Computed properties of Pd2SbTe3 (P-3m1)

This crystal was modelled from Pd2BiTe3 (P-3m1) by replacing Bi by Sb.

Structure relaxed by r2SCAN in our DFT code. Relaxed separately: the hybrid HSE06 (our DFT code), PBEsol (our DFT code) and the machine-learned potential PET-OMat-S.

Computing times, on virtual CPUs of a shared AMD EPYC server
Method | k-points | One run
r2SCAN (our DFT code) | 5×5×6 | 93 s on 1 CPU
PBEsol (our DFT code) | 5×5×6 | 57 s on 1 CPU
TPSS (VASP) | 5×5×6 | not given
HSE06 (our DFT code) | 5×5×6 | 41 s on 12 CPUs
HISS (our DFT code) | 5×5×6 | 44 s on 12 CPUs
PET-OMat-S | n/a | under 1 s on 1 CPU
One run is the wall time to compute the 12-atom cell from scratch, at fixed geometry with those k-points, plus any analysis of its bands, orbitals and charges, which differs between methods.

HSE06 tends to make a metal's bands too wide and its moments too large, so a GGA is often nearer to measurement. The density of states is a broadened average over interpolated bands, and can be 20% or more from the value at the Fermi level itself.

data_Pd2SbTe3
_symmetry_space_group_name_H-M 'P-3m1'
_symmetry_Int_Tables_number 164
_cell_length_a 8.152
_cell_length_b 8.152
_cell_length_c 5.136
_cell_angle_alpha 90
_cell_angle_beta 90
_cell_angle_gamma 120
loop_
_atom_site_label
_atom_site_fract_x
_atom_site_fract_y
_atom_site_fract_z
Pd1 0 0 0
Pd2 0 0.5 0
Te1 0.3434 0.1717 0.2605
Sb1 0.3333 0.6667 0.2822

At 0 K, PBEsol finds no imaginary vibration at the zone centre.

Property | r2SCAN | HSE06 | PBEsol | PET-OMat-S
Formation energy (eV/atom) | −0.315 | −0.392 | −0.346 | −0.330
Volume per atom (Å³) | 24.63 | 24.15 | 23.66 | 25.07
Bulk modulus (GPa) | 59 | n/a | 71 | 53
Density of states within 0.4 eV of E_F (states/eV per atom) | 0.46 | 0.38 | 0.47 | n/a
Shear modulus (GPa) | 26 | n/a | n/a | 22
Debye temperature from elasticity (K) | 207 | n/a | n/a | 192
Highest phonon at Γ (cm⁻¹) | n/a | n/a | 192 | 188

It has no band gap in r2SCAN. It has none in HSE06 or HISS either.